Crystal record: TaHfSe4 (P-6m2)

This crystal was derived from TaMoSe4 (P-6m2; itself made from MoS2 by substitution) by replacing Mo by Hf.

How was it computed?
The geometry is from PBE+D3(BJ) (VASP, 450 eV cutoff) under symmetry constraints. Single-point runs followed with LAK (VASP).

Computing times, on virtual CPUs of a shared server
Method | k-points | One run
PBE+D3(BJ) (VASP) | 13×13×3 | 1.7 min on 1 CPU
LAK (VASP) | 13×13×3 | 5.8 min on 1 CPU
One run is the wall time to compute the 6-atom cell from scratch, at fixed geometry with those k-points, plus any analysis of its bands, orbitals and charges, which differs between methods.

The density of states is a broadened average over interpolated bands, and can be 20% or more from the value at the Fermi level itself.

What does the calculation predict?
Property | Method and value
Formation energy (eV/atom) | PBE+D3(BJ) gives −0.960
Volume per atom (Å³) | PBE+D3(BJ) gives 22.72
Density of states at E_F (states/eV per atom) | PBE+D3(BJ) gives 0.49, LAK gives 0.40

It has no band gap in PBE+D3(BJ), and the states at the Fermi level are mainly Ta d and Se p.

Where are the atoms?
The crystal is hexagonal (P-6m2). Its primitive cell in POSCAR format:
TaHfSe4
1.0
3.5255 0 0
-1.7628 3.0532 0
0 0 12.6649
Se Hf Ta
4 1 1
Direct
0.6667 0.3333 0.3698
0.3333 0.6667 0.1348
0.6667 0.3333 0.6302
0.3333 0.6667 0.8652
0.6667 0.3333 0
0.3333 0.6667 0.5